Relaxed structures: MoGaAs

One point defect at a time was put into strained MoGaAs: Mo-on-As antisite; Mo vacancy. The perfect cell has 27 atoms. Its lattice was held, and the atoms relaxed.

MoGaAs (Fmm2), under +0.8% of biaxial strain in the (110) plane, relaxed in PBEsol (GPAW):
{"group": "Fmm2", "cell": {"a": 4.627, "b": 4.675, "c": 8.398}, "sites": [["As", "4a", 0, 0, 0.344], ["Ga", "4a", 0, 0, 0.665], ["Mo", "4a", 0, 0, 0.991]]}

A neutral Mo-on-As antisite in MoGaAs (Fmm2), under +0.8% of biaxial strain in the (110) plane, 27-atom cell, relaxed in PBEsol (GPAW):
{"group": "Fmm2", "cell": {"a": 13.882, "b": 14.025, "c": 8.398}, "sites": [["As", "8c", 0, 0.1659, 0.8231], ["As", "8d", 0.1659, 0, 0.823], ["As", "16e", 0.1669, 0.1674, 0.3245], ["Ga", "4a", 0, 0, 0.0079], ["Ga", "8c", 0, 0.1649, 0.5006], ["Ga", "8d", 0.1652, 0, 0.5007], ["Ga", "16e", 0.1667, 0.1665, 0.0011], ["Mo", "4a", 0, 0, 0.3289], ["Mo", "4a", 0, 0, 0.6683], ["Mo", "8c", 0, 0.1679, 0.1734], ["Mo", "8d", 0.1671, 0, 0.1732], ["Mo", "16e", 0.1674, 0.1672, 0.6761]]}

A neutral Mo vacancy in MoGaAs (Fmm2), under +0.8% of biaxial strain in the (110) plane, 27-atom cell, relaxed in PBEsol (GPAW):
{"group": "Fmm2", "cell": {"a": 13.882, "b": 14.025, "c": 8.398}, "sites": [["As", "4a", 0, 0, 0.645], ["As", "8c", 0, 0.1708, 0.1545], ["As", "8d", 0.1683, 0, 0.1539], ["As", "16e", 0.1662, 0.1659, 0.6595], ["Ga", "4a", 0, 0, 0.3236], ["Ga", "8c", 0, 0.1602, 0.8403], ["Ga", "8d", 0.1608, 0, 0.8396], ["Ga", "16e", 0.1664, 0.1662, 0.3352], ["Mo", "8c", 0, 0.1666, 0.5077], ["Mo", "8d", 0.1672, 0, 0.5077], ["Mo", "16e", 0.1681, 0.1685, 0.0091]]}
